Relaxed structures: Ni2AuInBi

In Ni2AuInBi, every Au atom was replaced by Co, Cu or Ag. Each began in the structure of Ni2AuInBi, and the atoms and the lattice relaxed within its symmetry.

Ni2CuInBi (P3m1), held on the lattice of Ni2AuInBi, relaxed in PBEsol (VASP):
{"group": "P3m1", "cell": {"a": 4.361, "c": 5.388}, "sites": [["Bi", "1b", "1/3", "2/3", 0.6697], ["Cu", "1c", "2/3", "1/3", 0.029], ["In", "1a", 0, 0, 0.3115], ["Ni", "1a", 0, 0, 0.8418], ["Ni", "1b", "1/3", "2/3", 0.1481]]}
